Relaxed structures: AuAl2

In AuAl2, one Al atom in 32 was replaced by Mg, Ag or Bi. All runs used one cell of 48 atoms, in which the atoms and the lattice relaxed.

AuAl2 (Fm-3m), relaxed in SG4 (VASP):
{"group": "Fm-3m", "cell": {"a": 5.994}, "sites": [["Al", "8c", 0.25, 0.25, 0.25], ["Au", "4a", 0, 0, 0]]}

Mg substituting for Al in AuAl2 (Fm-3m), 1 in 32, relaxed in r2SCAN (our DFT code):
{"group": "I-43m", "cell": {"a": 12.043}, "sites": [["Al", "6b", 0, 0, 0.5], ["Al", "8c", 0.2477, 0.2477, 0.7523], ["Al", "12d", 0, 0.25, 0.5], ["Al", "12e", 0, 0, 0.2506], ["Al", "24g", 0, 0.2499, 0.2499], ["Au", "8c", 0.1281, 0.1281, 0.1281], ["Au", "24g", 0.1246, 0.3752, 0.3752], ["Mg", "2a", 0, 0, 0]]}

Mg substituting for Al in AuAl2 (Fm-3m), 1 in 32, relaxed in PBEsol (our DFT code):
{"group": "I-43m", "cell": {"a": 12.026}, "sites": [["Al", "6b", 0, 0, 0.5], ["Al", "8c", 0.2477, 0.2477, 0.7523], ["Al", "12d", 0, 0.25, 0.5], ["Al", "12e", 0, 0, 0.2503], ["Al", "24g", 0.0001, 0.25, 0.75], ["Au", "8c", 0.1283, 0.1283, 0.1283], ["Au", "24g", 0.1246, 0.3752, 0.3752], ["Mg", "2a", 0, 0, 0]]}

Mg substituting for Al in AuAl2 (Fm-3m), 1 in 32, relaxed in SG4 (VASP):
{"group": "I-43m", "cell": {"a": 12.007}, "sites": [["Al", "6b", 0, 0, 0.5], ["Al", "8c", 0.2477, 0.2477, 0.7523], ["Al", "12d", 0, 0.25, 0.5], ["Al", "12e", 0, 0, 0.2503], ["Al", "24g", 0.0001, 0.25, 0.75], ["Au", "8c", 0.1283, 0.1283, 0.1283], ["Au", "24g", 0.1245, 0.3752, 0.3752], ["Mg", "2a", 0, 0, 0]]}

Mg substituting for Al in AuAl2 (Fm-3m), 1 in 32, relaxed in r2SCAN+SOC (our DFT code):
{"group": "I-43m", "cell": {"a": 12.01}, "sites": [["Al", "6b", 0, 0, 0.5], ["Al", "8c", 0.2478, 0.2478, 0.7522], ["Al", "12d", 0, 0.25, 0.5], ["Al", "12e", 0, 0, 0.2504], ["Al", "24g", 0, 0.2498, 0.7502], ["Au", "8c", 0.1281, 0.1281, 0.1281], ["Au", "24g", 0.1244, 0.3751, 0.3751], ["Mg", "2a", 0, 0, 0]]}

Mg substituting for Al in AuAl2 (Fm-3m), 1 in 32, relaxed in HSE06 (our DFT code):
{"group": "I-43m", "cell": {"a": 12.055}, "sites": [["Al", "6b", 0, 0, 0.5], ["Al", "8c", 0.2475, 0.2475, 0.7525], ["Al", "12d", 0, 0.25, 0.5], ["Al", "12e", 0, 0, 0.2509], ["Al", "24g", 0.0002, 0.2498, 0.7502], ["Au", "8c", 0.1282, 0.1282, 0.1282], ["Au", "24g", 0.1244, 0.3751, 0.3751], ["Mg", "2a", 0, 0, 0]]}

Ag substituting for Al in AuAl2 (Fm-3m), 1 in 32, relaxed in r2SCAN (our DFT code):
{"group": "I-43m", "cell": {"a": 12.04}, "sites": [["Ag", "2a", 0, 0, 0], ["Al", "6b", 0, 0, 0.5], ["Al", "8c", 0.2464, 0.2464, 0.7536], ["Al", "12d", 0, 0.25, 0.5], ["Al", "12e", 0, 0, 0.2457], ["Al", "24g", 0.0001, 0.2514, 0.2514], ["Au", "8c", 0.1317, 0.1317, 0.1317], ["Au", "24g", 0.1239, 0.1239, 0.6256]]}

Ag substituting for Al in AuAl2 (Fm-3m), 1 in 32, relaxed in PBEsol (our DFT code):
{"group": "I-43m", "cell": {"a": 12.02}, "sites": [["Ag", "2a", 0, 0, 0], ["Al", "6b", 0, 0, 0.5], ["Al", "8c", 0.246, 0.246, 0.754], ["Al", "12d", 0, 0.25, 0.5], ["Al", "12e", 0, 0, 0.2434], ["Al", "24g", 0.0005, 0.2518, 0.2518], ["Au", "8c", 0.1321, 0.1321, 0.1321], ["Au", "24g", 0.1234, 0.1234, 0.626]]}

Ag substituting for Al in AuAl2 (Fm-3m), 1 in 32, relaxed in SG4 (VASP):
{"group": "I-43m", "cell": {"a": 12.001}, "sites": [["Ag", "2a", 0, 0, 0], ["Al", "6b", 0, 0, 0.5], ["Al", "8c", 0.246, 0.246, 0.754], ["Al", "12d", 0, 0.25, 0.5], ["Al", "12e", 0, 0, 0.2435], ["Al", "24g", 0.0005, 0.2518, 0.2518], ["Au", "8c", 0.1321, 0.1321, 0.1321], ["Au", "24g", 0.1234, 0.1234, 0.626]]}

Ag substituting for Al in AuAl2 (Fm-3m), 1 in 32, relaxed in r2SCAN+SOC (our DFT code):
{"group": "I-43m", "cell": {"a": 12.01}, "sites": [["Ag", "2a", 0, 0, 0], ["Al", "6b", 0, 0, 0.5], ["Al", "8c", 0.2466, 0.2466, 0.7534], ["Al", "12d", 0, 0.25, 0.5], ["Al", "12e", 0, 0, 0.2458], ["Al", "24g", 0.0003, 0.2513, 0.2513], ["Au", "8c", 0.1316, 0.1316, 0.1316], ["Au", "24g", 0.124, 0.124, 0.6255]]}

Ag substituting for Al in AuAl2 (Fm-3m), 1 in 32, relaxed in HSE06 (our DFT code):
{"group": "I-43m", "cell": {"a": 12.054}, "sites": [["Ag", "2a", 0, 0, 0], ["Al", "6b", 0, 0, 0.5], ["Al", "8c", 0.2458, 0.2458, 0.7542], ["Al", "12d", 0, 0.25, 0.5], ["Al", "12e", 0, 0, 0.2448], ["Al", "24g", 0.0001, 0.2517, 0.2517], ["Au", "8c", 0.1322, 0.1322, 0.1322], ["Au", "24g", 0.1237, 0.1237, 0.6257]]}

Bi substituting for Al in AuAl2 (Fm-3m), 1 in 32, relaxed in r2SCAN (our DFT code):
{"group": "I-43m", "cell": {"a": 12.093}, "sites": [["Al", "6b", 0, 0, 0.5], ["Al", "8c", 0.2463, 0.2463, 0.7537], ["Al", "12d", 0, 0.25, 0.5], ["Al", "12e", 0, 0, 0.2577], ["Al", "24g", 0.0008, 0.2512, 0.7488], ["Au", "8c", 0.1333, 0.1333, 0.1333], ["Au", "24g", 0.1244, 0.3748, 0.3748], ["Bi", "2a", 0, 0, 0]]}

Bi substituting for Al in AuAl2 (Fm-3m), 1 in 32, relaxed in PBEsol (our DFT code):
{"group": "I-43m", "cell": {"a": 12.079}, "sites": [["Al", "6b", 0, 0, 0.5], ["Al", "8c", 0.246, 0.246, 0.754], ["Al", "12d", 0, 0.25, 0.5], ["Al", "12e", 0, 0, 0.257], ["Al", "24g", 0.0008, 0.2512, 0.7488], ["Au", "8c", 0.1333, 0.1333, 0.1333], ["Au", "24g", 0.1243, 0.3749, 0.3749], ["Bi", "2a", 0, 0, 0]]}

Bi substituting for Al in AuAl2 (Fm-3m), 1 in 32, relaxed in SG4 (VASP):
{"group": "I-43m", "cell": {"a": 12.058}, "sites": [["Al", "6b", 0, 0, 0.5], ["Al", "8c", 0.2461, 0.2461, 0.7539], ["Al", "12d", 0, 0.25, 0.5], ["Al", "12e", 0, 0, 0.2569], ["Al", "24g", 0.0009, 0.2511, 0.7489], ["Au", "8c", 0.1332, 0.1332, 0.1332], ["Au", "24g", 0.1243, 0.3749, 0.3749], ["Bi", "2a", 0, 0, 0]]}

Bi substituting for Al in AuAl2 (Fm-3m), 1 in 32, relaxed in r2SCAN+SOC (our DFT code):
{"group": "I-43m", "cell": {"a": 12.061}, "sites": [["Al", "6b", 0, 0, 0.5], ["Al", "8c", 0.2465, 0.2465, 0.7535], ["Al", "12d", 0, 0.25, 0.5], ["Al", "12e", 0, 0, 0.2582], ["Al", "24g", 0.0008, 0.2511, 0.7489], ["Au", "8c", 0.1329, 0.1329, 0.1329], ["Au", "24g", 0.1243, 0.3748, 0.3748], ["Bi", "2a", 0, 0, 0]]}

Bi substituting for Al in AuAl2 (Fm-3m), 1 in 32, relaxed in HSE06 (our DFT code):
{"group": "I-43m", "cell": {"a": 12.104}, "sites": [["Al", "6b", 0, 0, 0.5], ["Al", "8c", 0.2464, 0.2464, 0.7536], ["Al", "12d", 0, 0.25, 0.5], ["Al", "12e", 0, 0, 0.2577], ["Al", "24g", 0.0009, 0.2512, 0.7488], ["Au", "8c", 0.1328, 0.1328, 0.1328], ["Au", "24g", 0.1244, 0.3748, 0.3748], ["Bi", "2a", 0, 0, 0]]}
